Monoclinic Ga2SbBr from first principles

The starting structure is that of GaTe (C2/m), with Te replaced by equal parts of Sb and Br in one ordered arrangement.

The geometry is from PBE+D3(BJ) (our DFT code, 420 eV cutoff) under symmetry constraints. Single-point runs followed with the hybrid HSE06@PBE (GPAW). Values from the machine-learned potential PET-OMAD-S+D3(BJ) follow a separate relaxation.

Computing times, on virtual CPUs of a shared Intel Xeon (Granite Rapids) server
Method | k-points | One run
PBE+D3(BJ) (our DFT code) | 6×6×3 | 5.5 min on 1 CPU
r2SCAN+D3(BJ) (our DFT code) | 6×6×3 | 2.8 min on 2 CPUs
HSE06@PBE (GPAW) | 3×3×2 | not given
PET-OMAD-S+D3(BJ) | n/a | under 1 s on 1 CPU
One run is the wall time to compute the 12-atom cell from scratch, at fixed geometry with those k-points, plus any analysis of its bands, orbitals and charges, which differs between methods.

The HSE06@PBE k-mesh misses a band edge, which was reached by a step of 0.35 eV along the PBE+D3(BJ) bands. The formation energy's elemental references include the Br2 molecule.

data_Ga2SbBr
_symmetry_space_group_name_H-M 'Cm'
_symmetry_Int_Tables_number 8
_cell_length_a 16.09
_cell_length_b 4.296
_cell_length_c 10.28
_cell_angle_alpha 90
_cell_angle_beta 106.26
_cell_angle_gamma 90
loop_
_atom_site_label
_atom_site_fract_x
_atom_site_fract_y
_atom_site_fract_z
Ga1 0.1169 0 0.4318
Ga2 0.8182 0 0.5714
Ga3 0.2517 0 0.3357
Ga4 0.7348 0 0.7601
Ga5 0.5866 0 0.0594
Ga6 0.4469 0 0.8804
Br1 0.1931 0 0.0663
Br2 0.8529 0 0.3153
Br3 0.4379 0 0.6276
Sb1 0.8782 0 0.9615
Sb2 0.1369 0 0.6951
Sb3 0.5459 0 0.2952

At 0 K, PBE+D3(BJ) finds no imaginary vibration at the zone centre, though PET-OMAD-S+D3(BJ) finds a vibration that is very soft or unstable.

Property | PBE+D3(BJ) | HSE06@PBE | PET-OMAD-S+D3(BJ)
Band gap (eV) | 0.63 | 1.02 | n/a
Formation energy (eV/atom) | −0.239 | n/a | −0.215
Volume per atom (Å³) | 28.43 | n/a | 25.57
Bulk modulus (GPa) | 16 | n/a | n/a